Mg3WO6 (R-3)

This crystal was modelled from Ca3WO6 (R-3) by replacing Ca by Mg.

How was it computed?
The geometry is from r2SCAN (VASP, 520 eV cutoff) under symmetry constraints. Single-point runs followed with the hybrid HSE03 (VASP). Values from PBEsol (GPAW) and the machine-learned potential PET-MAD-S 1.6+D3(BJ) follow a separate relaxation.

Computing times, on virtual CPUs of a shared Intel Xeon server
Method | k-points | One run
r2SCAN (VASP) | 3×3×3 | not given
r2SCAN (GPAW) | 3×3×3 | 15 min on 8 CPUs
PBEsol (GPAW) | 3×3×3 | 3.5 min on 2 CPUs
rSCAN (GPAW) | 3×3×3 | 17 min on 4 CPUs
HSE03 (VASP) | 2×2×2 | not given
PET-MAD-S 1.6+D3(BJ) | n/a | under 1 s on 1 CPU
One run is the wall time to compute the 20-atom cell from scratch, at fixed geometry with those k-points, plus any analysis of its bands, orbitals and charges, which differs between methods.

Spin-orbit coupling is left out of the properties listed below, though the crystal holds W.

Where are the atoms?
data_Mg3WO6
_symmetry_space_group_name_H-M 'R-3'
_symmetry_Int_Tables_number 148
_cell_length_a 8.615
_cell_length_b 8.615
_cell_length_c 10.151
_cell_angle_alpha 90
_cell_angle_beta 90
_cell_angle_gamma 120
loop_
_atom_site_label
_atom_site_fract_x
_atom_site_fract_y
_atom_site_fract_z
O1 0.1986 0.0245 0.1028
O2 0.1656 0.1867 0.3853
Mg1 0.2698 0.0423 0.2925
W1 0 0 0
W2 0 0 0.5

Mg has 6 O at 2.00 to 2.22 Å; W has 6 O at 1.92 Å.

What does the calculation predict?
Band gap (eV): r2SCAN gives 3.71, HSE03 gives 4.31, PBEsol gives 3.29
Formation energy (eV/atom): r2SCAN gives −2.789, PBEsol gives −2.570
Volume per atom (Å³): r2SCAN gives 10.87, PBEsol gives 10.93, PET-MAD-S 1.6+D3(BJ) gives 10.75
Bulk modulus (GPa): PET-MAD-S 1.6+D3(BJ) gives 146

In r2SCAN the gap is indirect; the valence edge is mainly O p; the conduction edge is mainly W d.

What is known of its stability?
At 0 K, PET-MAD-S 1.6+D3(BJ) finds no imaginary vibration at the zone centre.